Relaxed structures: La3SnO2

One point defect at a time was put into La3SnO2: La vacancy (4-fold site); La interstitial; C interstitial. The perfect cell has 30 atoms. Its lattice was held, and the atoms relaxed.

A neutral La vacancy (4-fold site) in La3SnO2 (I4/mmm), 30-atom cell, relaxed in r2SCAN:
{"group": "I-4", "cell": {"a": 10.791, "c": 12.238}, "sites": [["La", "2a", 0, 0, 0], ["La", "2d", 0, 0.5, 0.75], ["La", "8g", 0.0834, 0.3008, 0.0013], ["La", "8g", 0.0953, 0.2711, 0.4999], ["La", "8g", 0.1023, 0.8003, 0.2485], ["O", "4f", 0, 0.5, 0.5544], ["O", "8g", 0.1074, 0.779, 0.4421], ["O", "8g", 0.115, 0.7947, 0.0541], ["Sn", "2c", 0, 0.5, 0.25], ["Sn", "8g", 0.0992, 0.8003, 0.7578]]}

A neutral La vacancy (4-fold site) in La3SnO2 (I4/mmm), 30-atom cell, relaxed in PBEsol:
{"group": "I-4", "cell": {"a": 10.685, "c": 12.05}, "sites": [["La", "2a", 0, 0, 0], ["La", "2d", 0, 0.5, 0.75], ["La", "8g", 0.0843, 0.3009, 0.0013], ["La", "8g", 0.0954, 0.2731, 0.5002], ["La", "8g", 0.1016, 0.8011, 0.2486], ["O", "4f", 0, 0.5, 0.5536], ["O", "8g", 0.1071, 0.7798, 0.4423], ["O", "8g", 0.1141, 0.7962, 0.0531], ["Sn", "2c", 0, 0.5, 0.25], ["Sn", "8g", 0.1, 0.7994, 0.7582]]}

A neutral La interstitial in La3SnO2 (I4/mmm), 30-atom cell, relaxed in r2SCAN:
31
Lattice="2.413 -7.239 6.1192 2.413 -7.239 -6.1192 7.239 2.413 6.1192" pbc="T T T"
O 2.467 -7.355 -3.522
La 2.426 -4.858 -2.964
La 4.917 -7.174 -2.918
O 4.933 -9.598 -2.35
O 4.901 -4.772 -2.325
Sn 2.573 -2.268 -0.346
Sn 2.404 -7.213 0.026
La 5.017 -4.77 -0.008
La 4.89 -9.52 0.12
Sn 7.203 -7.219 0.055
La 2.256 -4.429 1.826
O 9.422 -9.542 2.342
O 4.736 -9.691 2.448
O 4.885 -4.78 2.442
La 4.695 -7.216 3.011
La 4.84 -2.404 2.971
La 7.151 -9.602 3.101
La 7.277 -4.893 3.096
La 9.729 -7.346 3.412
O 7.203 -2.508 3.722
O 7.205 -7.199 3.763
La 2.844 -4.966 4.413
La 6.913 -2.463 6.087
Sn 9.708 -9.614 6.232
La 7.21 -7.174 6.182
La 7.321 2.115 6.34
Sn 4.929 -4.892 6.675
O 7.284 -7.202 8.592
La 7.389 -4.648 9.237
La 9.639 -7.304 9.264
O 9.649 -5.062 10.077

A neutral La interstitial in La3SnO2 (I4/mmm), 30-atom cell, relaxed in PBEsol:
31
Lattice="2.3893 -7.1679 6.0251 2.3893 -7.1679 -6.0251 7.1679 2.3893 6.0251" pbc="T T T"
La 4.876 -7.134 -2.867
La 2.397 -4.834 -2.913
O 4.842 -4.729 -2.313
Sn 2.537 -2.209 -0.333
Sn 2.391 -7.145 0.004
La 4.979 -4.745 -0.014
La 4.836 -9.42 0.123
Sn 7.138 -7.151 0.052
La 9.614 -5.041 0.229
La 2.243 -4.394 1.75
O 9.37 -9.439 2.311
O 4.701 -9.631 2.435
O 4.766 -4.75 2.424
O 9.59 -4.892 2.583
La 4.671 -7.161 2.95
La 4.799 -2.364 2.872
La 7.095 -9.515 3.054
La 7.163 -4.845 3.061
La 9.62 -7.253 3.354
O 7.14 -2.469 3.647
O 7.119 -7.149 3.688
O 2.496 -2.394 3.686
La 2.837 -4.881 4.376
La 6.825 -2.457 5.981
La 7.162 -7.098 6.089
Sn 9.612 -9.528 6.152
Sn 4.896 -4.873 6.597
O 7.228 -7.086 8.48
La 7.314 -4.604 9.105
La 9.549 -7.215 9.154
O 9.575 -4.949 9.908

A neutral C interstitial in La3SnO2 (I4/mmm), 30-atom cell, relaxed in r2SCAN:
31
Lattice="2.413 -7.239 6.1192 2.413 -7.239 -6.1192 7.239 2.413 6.1192" pbc="T T T"
La 2.413 -4.826 -3.497
La 4.826 -7.221 -3.04
O 4.816 -9.6 -2.432
O 4.816 -4.825 -2.43
C 4.826 -12.065 -0.018
La 4.813 -9.573 -0.018
Sn 7.239 -7.239 -0.018
La 4.74 -4.829 -0.018
Sn 2.454 -2.397 -0.021
O 4.816 -9.6 2.396
O 9.662 -4.878 2.396
O 4.815 -4.825 2.394
La 9.651 -7.256 3.004
La 4.827 -7.222 3.004
La 4.82 -2.419 3.005
La 7.233 -9.659 3.077
La 7.245 -4.819 3.077
La 2.413 -4.826 3.461
O 7.239 -7.239 3.687
O 7.249 -2.414 3.689
Sn 9.56 -9.672 6.101
La 7.239 -7.239 6.101
Sn 4.918 -4.806 6.101
Sn 9.611 -4.842 6.098
La 7.325 -2.41 6.101
La 7.252 2.334 6.101
O 7.239 -7.239 8.515
O 7.25 -2.414 8.513
La 7.245 -4.82 9.124
La 9.652 -7.257 9.199
O 9.662 -4.878 9.806

A neutral C interstitial in La3SnO2 (I4/mmm), 30-atom cell, relaxed in PBEsol:
31
Lattice="2.3893 -7.1679 6.0251 2.3893 -7.1679 -6.0251 7.1679 2.3893 6.0251" pbc="T T T"
La 2.389 -4.779 -3.398
La 4.777 -7.15 -2.995
O 4.771 -9.507 -2.407
O 4.769 -4.772 -2.397
C 4.779 -11.946 -0.017
La 4.763 -9.467 -0.018
Sn 7.168 -7.168 -0.018
La 4.71 -4.78 -0.018
Sn 2.436 -2.384 -0.02
O 4.771 -9.507 2.371
O 4.768 -4.772 2.36
O 9.565 -4.829 2.371
La 7.161 -9.559 3.023
La 9.559 -7.186 2.961
La 4.777 -7.15 2.961
La 7.174 -4.777 3.023
La 4.772 -2.391 2.966
La 2.389 -4.779 3.363
O 7.168 -7.168 3.625
O 7.178 -2.396 3.628
Sn 9.508 -9.572 6.007
La 7.168 -7.168 6.007
Sn 4.828 -4.764 6.007
Sn 9.51 -4.784 6.005
La 7.236 -2.388 6.007
La 7.184 2.299 6.007
O 7.168 -7.168 8.39
O 7.178 -2.396 8.386
La 7.175 -4.776 8.991
La 9.559 -7.186 9.055
O 9.564 -4.829 9.643
